Relaxed structures: Pd2Ge

The crystal structure of Pd2Ge was changed from P-62m to P4/nmm or I4/mmm. The composition was held, and the atoms and the lattice relaxed within each structure's symmetry.

Pd2Ge (P-62m), relaxed in MS0 (VASP):
{"group": "P-62m", "cell": {"a": 6.605, "c": 3.489}, "sites": [["Ge", "1a", 0, 0, 0], ["Ge", "2d", "1/3", "2/3", 0.5], ["Pd", "3f", 0, 0.6058, 0], ["Pd", "3g", 0, 0.2662, 0.5]]}

Pd2Ge (P-62m), relaxed in vdW-DF-cx (SIESTA):
{"group": "P-62m", "cell": {"a": 6.823, "c": 3.353}, "sites": [["Ge", "1a", 0, 0, 0], ["Ge", "2d", "1/3", "2/3", 0.5], ["Pd", "3f", 0, 0.6104, 0], ["Pd", "3g", 0, 0.2724, 0.5]]}

Pd2Ge (P4/nmm), relaxed in LDA (VASP):
{"group": "P4/nmm", "origin": 2, "cell": {"a": 3.742, "c": 6.348}, "sites": [["Ge", "2c", 0.25, 0.25, 0.2611], ["Pd", "2a", 0.25, 0.75, 0], ["Pd", "2c", 0.25, 0.25, 0.6362]]}

Pd2Ge (P4/nmm), relaxed in r2SCAN+SOC (our DFT code):
{"group": "P4/nmm", "origin": 2, "cell": {"a": 3.804, "c": 6.415}, "sites": [["Ge", "2c", 0.25, 0.25, 0.2588], ["Pd", "2a", 0.25, 0.75, 0], ["Pd", "2c", 0.25, 0.25, 0.634]]}

Pd2Ge (P4/nmm), relaxed in MS0 (VASP):
{"group": "P4/nmm", "origin": 2, "cell": {"a": 3.767, "c": 6.383}, "sites": [["Ge", "2c", 0.25, 0.25, 0.2595], ["Pd", "2a", 0.25, 0.75, 0], ["Pd", "2c", 0.25, 0.25, 0.6327]]}

Pd2Ge (I4/mmm), relaxed in LDA (VASP):
{"group": "I4/mmm", "cell": {"a": 3.939, "c": 6.101}, "sites": [["Ge", "2a", 0, 0, 0], ["Pd", "4d", 0, 0.5, 0.25]]}

Pd2Ge (I4/mmm), relaxed in r2SCAN+SOC (our DFT code):
{"group": "I4/mmm", "cell": {"a": 3.996, "c": 6.178}, "sites": [["Ge", "2a", 0, 0, 0], ["Pd", "4d", 0, 0.5, 0.25]]}

Pd2Ge (I4/mmm), relaxed in MS0 (VASP):
{"group": "I4/mmm", "cell": {"a": 3.987, "c": 6.07}, "sites": [["Ge", "2a", 0, 0, 0], ["Pd", "4d", 0, 0.5, 0.25]]}

Pd2Ge (I4/mmm), relaxed in vdW-DF-cx (SIESTA):
{"group": "I4/mmm", "cell": {"a": 3.983, "c": 6.288}, "sites": [["Ge", "2a", 0, 0, 0], ["Pd", "4d", 0, 0.5, 0.25]]}
